Relaxed structures from a DFT study of interstitial C in SiO2 (P3221)

They can include metastable forms and reference structures, such as a clean host or a free molecule. Learned potentials proposed many of the starting structures, and made any amorphous part.

A periodic cell (CO108Si54, charge +3, atomic moments summing to 0.7 μB), relaxed in r2SCAN:
163
Lattice="7.3794 -4.2605 -10.8317 0 8.521 -10.8317 7.3794 4.2605 10.8317" pbc="T T T"
O 8.96 5.587 -17.555
Si 6.239 2.161 -16.392
O 7.552 2.477 -15.536
O 7.647 5.88 -15.199
Si 6.229 6.177 -14.465
Si 8.634 2.003 -14.434
Si 11.139 6.254 -14.444
O 8.187 0.594 -13.787
O 5.625 4.823 -13.759
O 10.616 4.85 -13.835
O 8.702 3.118 -13.27
O 6.352 7.25 -13.265
O 11.223 7.328 -13.245
Si 9.66 4.262 -12.659
Si 7.224 0.027 -12.618
Si 4.806 4.184 -12.56
O 6.34 1.229 -11.994
O 3.418 5.046 -12.044
O 8.721 5.41 -12.023
O 13.244 7.718 -11.614
O 10.58 3.639 -11.485
O 8.239 7.937 -11.526
O 8.102 -0.565 -11.396
O 5.712 3.654 -11.374
O 3.283 8.263 -11.307
Si 8.685 6.537 -10.864
Si 8.631 -1.966 -10.825
Si 6.3 2.26 -10.751
O 10.141 6.673 -10.195
O 7.739 2.545 -10.082
O 5.268 7.262 -9.885
Si 3.735 7.671 -9.912
O 10.176 1.67 -9.718
O 12.625 6.024 -9.655
O 7.625 6.117 -9.713
O 7.72 -2.549 -9.625
O 5.317 1.727 -9.591
O 2.869 6.43 -9.415
Si 6.256 -2.309 -8.972
Si 8.764 1.914 -8.996
Si 3.843 1.986 -9
Si 11.162 6.247 -9.033
Si 1.338 6.333 -8.898
Si 6.274 6.411 -8.905
O 3.318 8.96 -8.656
O 8.196 0.544 -8.376
O 1.053 4.824 -8.436
O 5.645 5.006 -8.438
O 8.206 9.138 -8.388
O 10.713 4.848 -8.322
O 13.106 9.09 -8.328
O 3.841 3.18 -7.915
O 11.167 7.374 -7.882
O 6.309 -1.191 -7.811
O 8.978 2.944 -7.738
O 1.287 7.433 -7.697
O 6.445 7.362 -7.608
Si 4.774 4.322 -7.254
Si 7.213 -0.007 -7.208
Si 9.683 4.279 -7.247
Si 2.339 8.541 -7.218
Si 12.103 8.499 -7.203
Si 7.372 8.595 -7.124
O 13.884 5.506 -6.865
O 11.318 1.314 -6.763
O 8.618 5.362 -6.739
O 6.28 1.173 -6.638
O 11.175 9.654 -6.576
O 3.872 5.459 -6.549
O 6.48 9.776 -6.494
O 3.264 -0.603 -6.059
O 0.805 3.655 -6.055
O 5.735 3.678 -6.126
O 3.375 7.985 -6.137
O 8.119 -0.574 -5.992
O 12.955 7.814 -6.005
O 8.37 7.963 -6.009
O 10.672 3.856 -5.827
Si 6.215 2.286 -5.466
Si 8.648 6.46 -5.53
Si 3.744 -2 -5.42
Si 8.687 -1.966 -5.424
Si 11.186 2.206 -5.432
Si 1.319 2.263 -5.412
Si 3.788 6.583 -5.397
O 10.168 6.348 -4.975
O 5.199 -1.824 -4.752
O 2.776 2.491 -4.778
O 7.683 2.512 -4.823
O 10.112 -1.721 -4.73
O 12.587 2.509 -4.735
Si 11.084 5.11 -4.568
O 12.61 5.524 -4.636
O 5.188 6.846 -4.645
O 10.097 1.662 -4.409
O 7.651 5.985 -4.37
O 5.235 1.781 -4.287
O 2.686 6.123 -4.324
O 10.076 10.327 -4.271
O 5.222 10.352 -4.281
Si 8.649 1.879 -3.7
Si 3.783 1.992 -3.622
Si 13.624 2.005 -3.57
Si 6.248 6.208 -3.615
Si 8.66 10.692 -3.608
O 10.711 4.429 -3.19
O 8.13 0.478 -3.124
O 7.94 9.308 -3.145
O 3.261 0.609 -2.964
O 13.082 0.607 -2.985
O 5.726 4.813 -3.026
O 8.773 2.903 -2.448
O 3.843 3.086 -2.434
O 13.658 3.134 -2.415
O 6.502 7.225 -2.359
O 8.87 11.607 -2.288
O 10.926 7.395 -2.238
Si 7.261 -0.062 -1.869
Si 9.787 4.032 -1.914
C 10.061 8.369 -1.859
Si 7.34 8.503 -1.917
Si 12.219 -0.088 -1.805
Si 2.329 0.098 -1.753
Si 4.793 4.236 -1.836
O 6.345 1.122 -1.256
O 8.945 5.295 -1.349
O 1.316 1.234 -1.215
O 3.88 5.415 -1.226
O 11.317 1.011 -1.066
O 8.793 7.88 -1.126
O 6.559 9.389 -0.865
O 10.724 3.536 -0.713
O 5.75 3.635 -0.675
Si 8.915 6.394 -0.189
Si 6.295 2.237 -0.091
Si 3.757 6.515 -0.053
Si 11.225 2.188 0.027
Si 6.326 10.703 0.065
O 2.734 2.529 0.629
O 7.72 2.469 0.612
O 10.282 6.669 0.569
O 5.196 6.815 0.599
O 12.667 2.466 0.679
O 7.683 6.199 0.799
O 7.732 11.064 0.764
O 5.232 1.719 1.047
O 10.191 1.764 1.185
Si 6.292 6.302 1.645
Si 3.818 2.074 1.696
Si 8.724 2.001 1.796
O 5.82 4.896 2.319
O 10.633 4.896 2.459
O 6.47 7.372 2.836
O 3.929 3.109 2.914
O 8.76 3.134 2.95
Si 4.855 4.335 3.496
Si 7.396 8.503 3.506
Si 9.694 4.268 3.621
O 8.745 5.408 4.25
O 5.681 3.743 4.739
Si 6.258 2.409 5.45
O 7.658 2.828 6.146
O 7.684 6.055 6.588

A periodic cell (CO108Si54, charge +4), relaxed in r2SCAN:
163
Lattice="7.3794 -4.2605 -10.8317 0 8.521 -10.8317 7.3794 4.2605 10.8317" pbc="T T T"
Si 8.789 3.626 -17.156
O 8.398 5.161 -17.103
O 5.787 3.633 -17.019
Si 6.191 2.283 -16.285
O 7.901 2.632 -15.922
O 7.69 6.188 -14.849
Si 8.781 2.044 -14.489
Si 11.177 6.23 -14.527
Si 6.181 6.392 -14.313
O 8.032 0.747 -13.937
O 10.686 4.856 -13.844
O 5.649 5.037 -13.626
O 8.707 3.236 -13.441
O 11.247 7.377 -13.389
O 6.185 7.579 -13.222
Si 7.223 0.113 -12.683
Si 9.676 4.33 -12.706
Si 4.668 4.353 -12.555
O 8.76 5.504 -12.118
O 6.332 1.2 -11.944
O 3.668 5.49 -11.893
O 8.288 -0.591 -11.611
O 10.5 3.64 -11.513
O 5.557 3.679 -11.387
O 8.101 7.942 -11.41
O 13.032 7.881 -11.427
Si 8.43 -2.076 -11.053
O 2.99 8.003 -10.962
Si 11.086 2.292 -10.866
Si 8.662 6.529 -10.872
Si 6.164 2.316 -10.761
Si 13.544 6.477 -10.815
Si 3.669 6.343 -10.557
O 10.107 6.743 -10.194
O 7.612 2.575 -10.108
O 5.127 6.7 -10.058
O 7.642 5.894 -9.789
O 7.705 -2.456 -9.7
O 5.154 1.73 -9.652
O 10.076 1.72 -9.737
O 12.566 5.972 -9.643
O 2.642 5.94 -9.416
Si 6.183 -2.259 -9.069
Si 3.708 1.987 -8.986
Si 8.656 1.999 -9.01
Si 6.263 6.125 -9.016
Si 11.097 6.227 -9.029
O 3.636 8.951 -8.996
Si 1.111 6.099 -8.893
O 8.119 9.147 -8.532
O 13.054 9.122 -8.475
O 8.14 0.579 -8.429
O 5.714 4.749 -8.396
O 10.603 4.837 -8.393
O 6.247 -1.156 -7.911
O 6.408 7.237 -7.871
O 11.184 7.358 -7.869
O 8.804 3.039 -7.784
O 3.814 3.056 -7.772
O 1.036 7.225 -7.72
Si 7.219 -0.044 -7.253
Si 7.278 8.472 -7.324
Si 12.131 8.521 -7.289
Si 4.806 4.181 -7.183
Si 9.725 4.222 -7.188
O 6.178 9.544 -6.779
O 6.312 1.087 -6.562
O 11.159 1.094 -6.551
O 3.907 5.37 -6.555
O 8.802 5.379 -6.55
O 11.253 9.65 -6.567
O 13.579 5.291 -6.443
O 8.276 7.953 -6.158
O 8.162 -0.746 -6.145
O 3.274 -0.635 -6.033
O 5.751 3.594 -6.021
O 10.732 3.638 -6.047
O 2.956 7.727 -5.948
Si 8.772 6.573 -5.464
Si 3.802 -2.019 -5.398
Si 1.395 2.238 -5.39
Si 6.283 2.205 -5.403
Si 11.204 2.243 -5.409
Si 3.819 6.462 -5.387
Si 8.6 -2.038 -5.312
O 10.139 -1.871 -4.87
O 5.253 6.925 -4.85
O 7.747 2.421 -4.774
O 12.752 2.358 -4.845
O 2.808 2.695 -4.798
O 10.256 6.78 -4.835
O 5.247 -1.758 -4.743
O 5.245 10.246 -4.364
O 7.742 6.168 -4.286
O 5.235 1.715 -4.249
O 10.26 1.803 -4.183
O 2.853 5.902 -4.188
O 10.151 10.275 -4.244
O 12.751 6.253 -4.113
Si 8.617 10.456 -3.802
Si 6.263 6.371 -3.699
Si 8.768 2.025 -3.588
Si 13.602 1.974 -3.55
Si 3.813 2.112 -3.644
Si 11.188 6.371 -3.583
O 5.645 4.97 -3.182
O 2.963 0.827 -3.088
O 8.139 9.187 -2.96
O 8.268 0.649 -2.903
O 13.163 0.609 -2.872
O 10.727 4.968 -2.938
Si 1.415 0.546 -2.812
O 8.791 3.213 -2.494
O 13.73 3.173 -2.498
O 6.283 7.395 -2.455
O 3.942 3.137 -2.408
O 11.13 7.515 -2.447
Si 4.858 4.388 -1.91
Si 12.119 -0.04 -1.785
Si 7.257 0.094 -1.775
Si 9.739 4.33 -1.814
Si 7.206 8.544 -1.804
O 0.935 1.111 -1.383
O 11.179 1.126 -1.198
O 6.377 1.315 -1.174
O 3.862 5.432 -1.197
O 6.24 9.678 -1.19
O 8.8 5.457 -1.15
O 5.954 3.896 -0.819
O 10.653 3.649 -0.666
O 8.126 7.939 -0.621
Si 6.475 2.541 -0.15
Si 11.164 2.262 -0.043
Si 8.641 6.552 0.027
O 2.773 1.749 0.37
O 12.68 2.483 0.502
O 7.892 2.657 0.569
O 5.141 6.855 0.636
C 3.096 0.429 0.657
O 10.067 6.822 0.735
O 7.636 10.908 0.693
O 5.385 2.188 1.042
O 10.255 1.778 1.207
O 7.588 6.029 1.152
Si 8.764 2.01 1.781
Si 4.029 2.098 1.769
Si 6.115 6.242 1.761
O 5.51 4.833 2.307
O 10.55 4.857 2.453
O 8.03 8.959 2.574
O 3.652 3.086 2.913
O 8.757 3.051 3.02
O 6.142 7.227 3.057
Si 9.697 4.197 3.64
Si 4.688 4.259 3.566
Si 7.057 8.359 3.718
O 8.764 5.324 4.372
O 5.662 3.534 4.609
O 7.927 7.751 4.957
Si 6.188 2.133 5.23
O 7.705 2.276 5.745
O 7.905 5.826 6.854
O 8.448 3.273 7.965

A periodic cell (CO48Si24, charge -2), relaxed in r2SCAN:
73
Lattice="-4.9196 -8.521 0 -9.8392 0 0 0 0 -10.8317" pbc="T T T"
Si -8.413 -6.245 -10.829
O -6.862 -5.919 -10.356
O -11.82 -6.119 -10.346
O -4.748 -1.77 -10.274
O -9.6 -1.746 -10.166
O -7.189 -2.564 -9.681
O -2.273 -2.364 -9.72
O -4.464 -6.581 -9.637
C -9.232 -6.978 -9.462
Si -10.912 -6.69 -9.088
Si -6.001 -6.47 -9.096
Si -3.731 -2.122 -9.068
Si -8.646 -2.341 -9.002
O -11.753 -7.995 -8.523
O -6.362 -7.92 -8.504
O -9.203 -3.73 -8.42
O -4.192 -3.529 -8.41
O -8.552 -6.948 -8.181
O -3.741 -0.981 -7.964
O -5.99 -5.369 -7.888
O -11.065 -5.587 -7.848
O -8.549 -1.279 -7.789
Si -7.65 -8.279 -7.469
Si -10.061 -4.48 -7.253
Si -5.079 -4.213 -7.257
Si -7.653 -0.035 -7.277
O -13.46 -7.385 -6.609
O -6.037 -3.111 -6.564
O -1.664 -0.847 -6.596
O -10.987 -3.396 -6.506
O -9.035 -5.034 -6.132
O -4.097 -4.828 -6.121
O -6.669 -0.587 -6.108
O -8.056 -7.616 -5.993
Si -1.252 -2.026 -5.656
Si -3.611 -6.229 -5.49
Si -6.174 -1.963 -5.438
Si -8.456 -6.261 -5.276
O -9.66 -1.742 -4.914
O -11.998 -6.038 -4.812
O -4.763 -1.684 -4.732
O -7.107 -5.713 -4.543
O -2.265 -2.37 -4.415
O -4.627 -6.68 -4.324
O -7.216 -2.449 -4.303
O -9.541 -6.662 -4.133
Si -8.699 -2.201 -3.714
Si -3.661 -2.168 -3.666
Si -11.031 -6.474 -3.588
Si -6.038 -6.451 -3.589
O -6.538 -7.904 -3.096
O -11.569 -7.864 -2.958
O -9.2 -3.562 -3.013
O -4.144 -3.556 -2.984
O -8.633 -1.032 -2.589
O -3.54 -1.065 -2.493
O -11.038 -5.34 -2.436
O -5.818 -5.48 -2.329
Si -12.577 -8.494 -1.86
Si -7.492 -8.437 -1.895
Si -10.03 -4.243 -1.792
Si -4.984 -4.23 -1.773
O -8.337 -7.198 -1.356
O -13.462 -7.322 -1.198
O -6.048 -3.173 -1.179
O -10.964 -3.103 -1.127
O -9.018 -4.864 -0.719
O -3.95 -4.76 -0.651
O -6.802 -0.717 -0.717
O -1.641 -0.564 -0.739
Si -13.339 -6.192 -0.025
Si -6.209 -2.046 -0.028
Si -1.21 -1.936 -0.012

A periodic cell (CO48Si24, charge -1, atomic moments summing to 0.6 μB), relaxed in r2SCAN:
73
Lattice="-4.9196 -8.521 0 -9.8392 0 0 0 0 -10.8317" pbc="T T T"
Si -8.588 -6.266 -10.79
Si -1.365 -2.077 -10.73
O -12.014 -6.012 -10.191
O -7.114 -6.029 -10.179
O -4.697 -1.862 -10.2
O -9.755 -1.814 -10.058
O -7.286 -2.603 -9.906
O -4.649 -6.807 -9.757
O -2.416 -2.616 -9.68
O -9.572 -6.763 -9.611
Si -6.092 -6.623 -9.068
Si -11.044 -6.511 -8.996
Si -8.612 -2.319 -9.049
Si -3.903 -2.41 -8.853
O -6.62 -8.032 -8.507
O -11.58 -7.882 -8.361
O -4.017 -4.012 -8.429
O -9.055 -3.712 -8.362
O -5.53 -2.065 -7.922
O -8.429 -1.216 -7.877
O -5.999 -5.641 -7.797
O -10.969 -5.409 -7.816
O -3.287 -1.383 -7.72
Si -5.036 -4.457 -7.238
Si -9.984 -4.3 -7.185
Si -2.511 -0.1 -7.237
Si -7.569 -0.028 -7.208
C -5.844 -2.888 -6.897
O -8.399 -7.476 -6.607
O -13.495 -7.419 -6.619
O -10.86 -3.142 -6.496
O -9.022 -4.967 -6.069
O -1.49 -0.552 -6.055
O -4.239 -4.989 -5.927
O -6.734 -0.493 -5.903
Si -13.494 -6.381 -5.38
Si -8.494 -6.356 -5.447
Si -10.952 -1.97 -5.389
Si -6.122 -1.917 -5.399
O -12.01 -6.13 -4.792
O -7.045 -6.122 -4.777
O -9.518 -1.774 -4.692
O -4.694 -1.617 -4.673
O -9.517 -6.815 -4.279
O -2.202 -2.399 -4.277
O -4.602 -6.921 -4.179
O -7.074 -2.571 -4.243
Si -10.972 -6.564 -3.633
Si -6.068 -6.6 -3.581
Si -8.504 -2.292 -3.554
Si -3.656 -2.216 -3.604
O -11.454 -7.939 -2.952
O -4.128 -3.653 -3.029
O -6.639 -7.936 -2.888
O -9.061 -3.646 -2.889
O -10.926 -5.411 -2.495
O -5.991 -5.423 -2.478
O -8.423 -1.153 -2.412
O -3.59 -1.175 -2.372
Si -5.075 -4.245 -1.859
Si -12.424 -8.506 -1.795
Si -10.053 -4.26 -1.768
Si -2.671 -0.025 -1.728
O -6.025 -3.079 -1.284
O -13.354 -7.325 -1.219
O -8.532 -7.375 -1.135
O -11.014 -3.137 -1.136
O -4.16 -4.854 -0.673
O -9.146 -4.894 -0.589
O -6.598 -0.583 -0.606
O -1.768 -0.646 -0.558
Si -3.625 -6.23 -0.029
Si -6.134 -2.029 -0.044

A periodic cell (CO48Si24, charge -1, atomic moments summing to 0.6 μB), relaxed in r2SCAN:
73
Lattice="-4.9196 -8.521 0 -9.8392 0 0 0 0 -10.8317" pbc="T T T"
Si -13.418 -6.274 -10.828
Si -1.152 -1.899 -10.8
O -7.105 -6.043 -10.216
O -4.586 -1.876 -10.192
O -9.54 -1.574 -10.171
O -11.986 -5.993 -10.144
O -4.616 -6.738 -9.685
O -2.104 -2.564 -9.661
O -7.088 -2.475 -9.698
O -9.503 -6.637 -9.572
Si -6.085 -6.527 -9.059
Si -8.532 -2.166 -9.054
Si -10.979 -6.467 -8.969
Si -3.569 -2.326 -9.021
O -9.136 -3.551 -8.509
O -11.466 -7.875 -8.36
O -6.519 -7.938 -8.399
O -4.083 -3.69 -8.333
O -6.009 -5.413 -7.884
O -3.493 -1.161 -7.903
O -10.934 -5.352 -7.8
O -8.412 -1.101 -7.843
Si -9.938 -4.195 -7.271
Si -2.575 -0.003 -7.25
Si -12.383 -8.489 -7.177
Si -5.059 -4.303 -7.195
O -8.409 -7.334 -6.694
O -10.851 -3.069 -6.577
O -5.993 -3.137 -6.583
O -13.251 -7.329 -6.5
O -8.82 -4.765 -6.257
O -6.533 -0.642 -6.052
O -4.174 -4.912 -6.001
O -1.708 -0.62 -6.031
Si -8.618 -6.21 -5.544
Si -10.986 -1.99 -5.388
Si -6.049 -2.029 -5.408
Si -3.641 -6.271 -5.28
O -9.98 -6.558 -4.813
O -4.591 -1.802 -4.761
O -9.541 -1.724 -4.725
O -7.305 -6.106 -4.627
O -4.831 -6.901 -4.386
O -12.244 -5.959 -4.359
O -2.153 -2.587 -4.278
O -7.076 -2.516 -4.258
Si -6.201 -6.668 -3.597
Si -3.609 -2.389 -3.615
Si -8.525 -2.276 -3.592
Si -10.892 -6.494 -3.45
O -4.225 -3.771 -3.061
O -6.593 -8.108 -2.977
O -11.536 -7.939 -2.987
O -9.056 -3.667 -2.981
O -9.274 -6.926 -2.619
O -6.018 -5.565 -2.413
O -11.056 -5.245 -2.356
O -3.5 -1.378 -2.369
O -8.431 -1.202 -2.391
Si -5.094 -4.374 -1.841
Si -10.028 -4.162 -1.774
Si -2.689 -0.09 -1.797
Si -7.478 -0.039 -1.801
C -8.729 -7.247 -1.442
O -6.008 -3.216 -1.169
O -10.874 -2.899 -1.222
O -13.325 -7.441 -1.1
O -4.102 -4.915 -0.684
O -6.502 -0.668 -0.671
O -9.124 -4.666 -0.519
O -1.817 -0.53 -0.493
Si -8.615 -6.13 -0.01
Si -6.039 -2.067 -0.028

A periodic cell (CO48Si24, charge +4), relaxed in HSE06:
73
Lattice="-4.9196 -8.521 0 -9.8392 0 0 0 0 -10.8317" pbc="T T T"
Si -8.612 -6.206 -10.807
Si -6.037 -2.056 -10.769
O -11.967 -6.216 -10.154
O -7.195 -5.832 -10.155
O -4.742 -6.564 -10.059
O -4.68 -1.652 -10.028
Si -1.191 -0.839 -9.903
O -7.194 -2.541 -9.768
O -9.498 -1.251 -9.758
O -9.522 -6.79 -9.626
O -2.138 -2.022 -9.415
Si -6.07 -6.351 -9.172
Si -10.949 -6.589 -8.933
Si -8.505 -2.242 -8.9
Si -3.666 -2.058 -8.861
O -6.469 -8.012 -8.744
O -9.202 -3.612 -8.452
O -11.432 -7.974 -8.257
O -4.014 -3.525 -8.32
O -5.841 -5.386 -7.929
O -10.976 -5.426 -7.837
O -3.672 -0.892 -7.727
O -8.126 -1.422 -7.55
Si -7.427 -8.401 -7.302
Si -10.077 -4.227 -7.231
Si -4.972 -4.197 -7.217
Si -7.523 -0.011 -7.153
O -7.993 -6.988 -6.859
O -13.557 -7.455 -6.756
O -11.026 -3.088 -6.606
O -5.879 -3 -6.572
O -1.511 -0.515 -6.239
O -4.102 -4.883 -6.056
O -9.137 -4.806 -6.041
O -6.583 -0.387 -5.736
Si -3.738 -6.358 -5.549
Si -8.493 -6.185 -5.537
Si -1.151 -1.916 -5.509
Si -6.073 -2.027 -5.319
O -12.062 -6.415 -4.967
O -9.525 -1.74 -4.867
O -9.568 -7.146 -4.762
Si -11.078 -7.608 -4.576
O -7.26 -5.89 -4.551
O -4.715 -1.589 -4.598
O -4.76 -6.823 -4.411
O -7.15 -2.632 -4.295
O -2.175 -2.25 -4.313
Si -8.625 -2.335 -3.698
Si -6.116 -6.534 -3.616
Si -3.569 -2.067 -3.569
O -11.424 -8.255 -3.171
O -9.35 -3.681 -3.071
O -4.047 -3.545 -3.055
O -6.609 -7.898 -2.947
O -5.787 -5.48 -2.399
O -8.489 -1.338 -2.448
O -3.449 -1.144 -2.257
O -11.382 -5.401 -2.147
Si -4.973 -4.211 -1.961
Si -7.442 -0.228 -1.947
Si -10.057 -4.297 -1.827
Si -7.505 -8.411 -1.719
C -12.12 -4.596 -1.478
O -13.238 -7.53 -1.32
O -8.492 -7.248 -1.188
O -11.523 -3.516 -1.177
O -3.49 -4.932 -1.044
O -5.721 -3.32 -0.921
O -6.496 -0.783 -0.788
O -9.222 -4.825 -0.616
O -1.578 -0.271 -0.494
Si -13.288 -6.522 -0.114

A periodic cell (CO48Si24, charge +3, net moment 1 μB), relaxed in HSE06:
73
Lattice="-4.9196 -8.521 0 -9.8392 0 0 0 0 -10.8317" pbc="T T T"
Si -8.603 -6.27 -10.798
Si -6.017 -2.086 -10.768
O -11.912 -6.112 -10.168
O -7.17 -5.922 -10.163
O -4.661 -6.507 -10.07
O -4.645 -1.665 -10.052
Si -1.163 -0.86 -9.913
O -9.471 -1.273 -9.783
O -7.146 -2.504 -9.702
O -9.505 -6.852 -9.6
O -2.109 -2.025 -9.383
Si -6 -6.356 -9.198
Si -10.946 -6.579 -8.956
Si -8.49 -2.231 -8.885
Si -3.647 -2.042 -8.864
O -6.393 -8.025 -8.733
O -9.179 -3.606 -8.441
O -11.508 -7.947 -8.293
O -4.003 -3.488 -8.276
O -5.831 -5.358 -7.962
O -10.923 -5.456 -7.815
O -3.66 -0.844 -7.763
O -8.173 -1.393 -7.529
Si -7.382 -8.405 -7.302
Si -12.485 -8.496 -7.156
Si -10.043 -4.24 -7.225
Si -4.992 -4.173 -7.21
O -7.917 -6.989 -6.83
O -13.608 -7.432 -6.742
O -11.022 -3.133 -6.596
O -5.906 -2.978 -6.57
O -1.527 -0.578 -6.222
O -4.154 -4.875 -6.034
O -9.077 -4.798 -6.048
O -6.613 -0.344 -5.755
Si -3.773 -6.344 -5.524
Si -8.465 -6.183 -5.526
Si -1.205 -1.985 -5.472
Si -6.102 -1.983 -5.325
O -12.088 -6.394 -4.977
O -9.582 -7.121 -4.797
O -9.614 -1.81 -4.772
Si -11.09 -7.571 -4.574
O -4.734 -1.503 -4.645
O -7.259 -5.899 -4.509
O -4.773 -6.822 -4.372
O -2.293 -2.36 -4.35
O -7.182 -2.57 -4.309
Si -6.133 -6.561 -3.562
Si -8.639 -2.348 -3.628
Si -3.67 -2.115 -3.583
O -11.407 -8.239 -3.176
O -4.389 -3.505 -3.147
O -6.648 -7.955 -2.965
O -9.203 -3.708 -2.94
O -8.501 -1.263 -2.451
O -5.823 -5.564 -2.311
O -11.305 -5.365 -2.258
O -3.462 -1.216 -2.26
C -12.157 -4.403 -1.851
Si -4.985 -4.281 -1.901
Si -7.42 -0.197 -1.937
Si -10.059 -4.33 -1.758
Si -7.52 -8.482 -1.722
O -13.16 -7.488 -1.286
O -8.508 -7.337 -1.165
O -11.411 -3.464 -1.229
O -3.513 -4.886 -1.117
O -5.748 -3.406 -0.836
O -6.469 -0.835 -0.821
O -9.179 -4.887 -0.572
O -1.571 -0.306 -0.501
Si -13.222 -6.359 -0.18

A periodic cell (CO48Si24, charge +2), relaxed in HSE06:
73
Lattice="-4.9196 -8.521 0 -9.8392 0 0 0 0 -10.8317" pbc="T T T"
Si -6.179 -2.012 -10.827
Si -10.948 -1.946 -10.787
O -7.136 -6.357 -10.455
O -12.147 -6.013 -10.112
O -4.735 -1.78 -10.145
Si -6.215 -7.566 -9.96
O -9.596 -1.61 -10.012
O -4.71 -7.073 -9.933
O -2.248 -2.471 -9.81
O -9.642 -6.727 -9.744
O -7.168 -2.582 -9.68
Si -3.662 -2.27 -9.077
Si -11.075 -6.53 -9.025
Si -8.554 -2.249 -8.933
O -6.634 -8.135 -8.539
O -11.52 -7.939 -8.396
O -4.056 -3.708 -8.401
O -9.155 -3.625 -8.368
O -7.187 -5.417 -8.083
O -10.97 -5.44 -7.845
O -3.576 -1.246 -7.841
C -6.242 -5.015 -7.667
O -8.348 -1.221 -7.716
Si -2.608 -0.099 -7.258
Si -12.384 -8.514 -7.164
Si -10.039 -4.306 -7.195
Si -4.726 -3.993 -6.997
O -13.363 -7.376 -6.57
O -8.405 -7.428 -6.632
O -10.978 -3.195 -6.518
O -5.648 -2.865 -6.415
O -9.035 -4.944 -6.1
O -1.639 -0.664 -6.112
O -3.994 -4.901 -5.966
O -6.479 -0.458 -5.966
Si -8.499 -6.318 -5.448
Si -10.968 -2.024 -5.41
Si -13.363 -6.335 -5.346
Si -5.93 -1.769 -5.231
O -7 -6.079 -4.879
O -9.497 -1.769 -4.821
O -11.914 -6.096 -4.729
O -4.54 -1.516 -4.467
O -9.436 -6.762 -4.223
O -4.58 -6.779 -4.223
O -2.119 -2.485 -4.221
O -7.011 -2.417 -4.247
Si -10.886 -6.517 -3.562
Si -6.049 -6.493 -3.637
Si -8.488 -2.201 -3.643
Si -3.51 -2.254 -3.462
O -8.966 -3.591 -2.988
O -11.331 -7.918 -2.905
O -6.584 -7.845 -2.902
O -4.103 -3.639 -2.913
O -10.866 -5.32 -2.464
O -6.04 -5.342 -2.517
O -8.456 -1.052 -2.514
O -3.245 -1.309 -2.163
Si -12.399 -8.486 -1.841
Si -7.548 -8.424 -1.779
Si -9.928 -4.166 -1.846
Si -5.116 -4.236 -1.801
O -13.303 -7.25 -1.352
O -8.692 -7.43 -1.28
O -6.054 -3.076 -1.198
O -10.773 -2.912 -1.209
O -9.051 -4.832 -0.657
O -4.284 -4.89 -0.576
O -6.717 -0.615 -0.575
O -1.616 -0.305 -0.369
Si -8.687 -6.294 -0.118
Si -3.661 -6.287 -0.087

A periodic cell (CO48Si24, charge +1, net moment 1 μB), relaxed in HSE06:
73
Lattice="-4.9196 -8.521 0 -9.8392 0 0 0 0 -10.8317" pbc="T T T"
Si -6.1 -2.076 -10.802
O -7.007 -6.156 -10.315
O -11.938 -6.067 -10.269
O -4.629 -1.812 -10.199
O -9.461 -1.723 -10.198
O -4.509 -6.872 -9.714
O -2.098 -2.401 -9.743
O -9.477 -6.712 -9.65
O -7.06 -2.585 -9.6
Si -6.007 -6.754 -9.238
Si -10.964 -6.504 -9.056
Si -3.541 -2.204 -9.094
Si -8.521 -2.241 -8.994
O -11.457 -7.88 -8.387
O -3.933 -3.628 -8.4
O -6.527 -7.932 -8.32
O -9.13 -3.565 -8.317
O -10.987 -5.354 -7.93
C -6.102 -5.261 -7.919
O -8.407 -1.106 -7.855
O -3.535 -1.103 -7.917
O -7.204 -5.105 -7.578
Si -12.406 -8.472 -7.226
Si -7.551 -8.518 -7.186
Si -10.092 -4.233 -7.205
Si -4.778 -4.037 -7.124
O -8.484 -7.352 -6.598
O -13.368 -7.323 -6.624
O -11.052 -3.1 -6.586
O -5.746 -2.913 -6.575
O -9.252 -4.902 -5.997
O -4.039 -4.864 -6.003
O -1.74 -0.616 -6.006
O -6.58 -0.516 -6.014
Si -13.428 -6.3 -5.381
Si -8.606 -6.255 -5.405
Si -1.215 -2.013 -5.393
Si -6.03 -1.872 -5.357
O -7.126 -5.977 -4.816
O -9.58 -1.798 -4.794
O -12.005 -6.1 -4.69
O -4.633 -1.627 -4.614
O -7.102 -2.522 -4.355
O -4.687 -6.779 -4.317
O -9.528 -6.816 -4.217
O -2.203 -2.534 -4.234
Si -6.135 -6.524 -3.658
Si -8.543 -2.3 -3.665
Si -10.969 -6.577 -3.547
Si -3.623 -2.273 -3.53
O -6.678 -7.909 -3.045
O -9.029 -3.694 -3.023
O -4.188 -3.67 -2.971
O -11.436 -7.979 -2.916
O -6.032 -5.446 -2.464
O -8.446 -1.192 -2.499
O -10.9 -5.433 -2.409
O -3.472 -1.248 -2.303
Si -9.942 -4.273 -1.828
Si -5.1 -4.313 -1.808
Si -7.511 -0.081 -1.814
Si -2.579 -0.014 -1.809
O -13.365 -7.421 -1.239
O -8.498 -7.443 -1.171
O -10.832 -3.09 -1.19
O -6.037 -3.2 -1.122
O -8.988 -4.89 -0.674
O -4.153 -4.943 -0.655
O -1.541 -0.535 -0.677
O -6.657 -0.707 -0.599
Si -13.382 -6.312 -0.084
Si -8.532 -6.294 -0.052
Si -10.896 -1.948 -0.057
